Crystal record: Mo2GeSe6 (C2/m)

This crystal was derived from Sn2PtSe6 (C2/m; itself made from SnSe2 by substitution) by replacing Sn by Mo, then replacing Pt by Ge.

How was it computed?
r2SCAN+rVV10: meta-GGA DFT (VASP), gave the structure
rev-vdW-DF2: plane-wave DFT (VASP), relaxed for itself

Computing times, on virtual CPUs of a shared Intel Xeon server
Method | k-points | One run
r2SCAN+rVV10 (VASP) | 9×9×4 | not given
rev-vdW-DF2 (VASP) | 9×9×4 | not given
TASK (VASP) | 9×9×4 | not given
PBEsol+DMFT (w2dynamics) | 10×10×4 | 15 min on 8 CPUs
One run is the wall time to compute the 9-atom cell from scratch, at fixed geometry with those k-points, plus any analysis of its bands, orbitals and charges, which differs between methods. DMFT's k-points and times are for primitive cells, which can have fewer atoms, and one run covers its bands and all the iterations of its loop.

The density of states is a broadened average over interpolated bands, and can be 20% or more from the value at the Fermi level itself.

Where are the atoms?
{"space_group": "C2/m (No. 12)", "abc_angstrom": [14.474, 3.374, 8.757], "angles": [90, 111.74, 90], "sites": [["Se", "4i", 0.1313, 0, 0.0445], ["Se", "4i", 0.5119, 0, 0.2942], ["Se", "4i", 0.1865, 0, 0.6531], ["Mo", "4i", 0.3164, 0, 0.1217], ["Ge", "2c", 0, 0, 0.5]]}

What does the calculation predict?
Property | r2SCAN+rVV10 | rev-vdW-DF2
Formation energy (eV/atom) | −0.496 | −0.437
Volume per atom (Å³) | 22.07 | 21.94
Density of states at E_F (states/eV per atom) | 0.25 | 0.30

It has no band gap in r2SCAN+rVV10, and the states at the Fermi level are mainly Se p and Mo d. Dynamical mean-field theory (PBEsol+DMFT in w2dynamics; U = 3.2 eV and J = 0.53 eV on Mo d; a static U of 3 eV on Se p) describes the paramagnet at 600 K. Such results depend on U and J, and some true Mott insulators stay metals. The paramagnet is a Fermi liquid. It has a mass enhancement of 1.0 and no large unscreened d moment.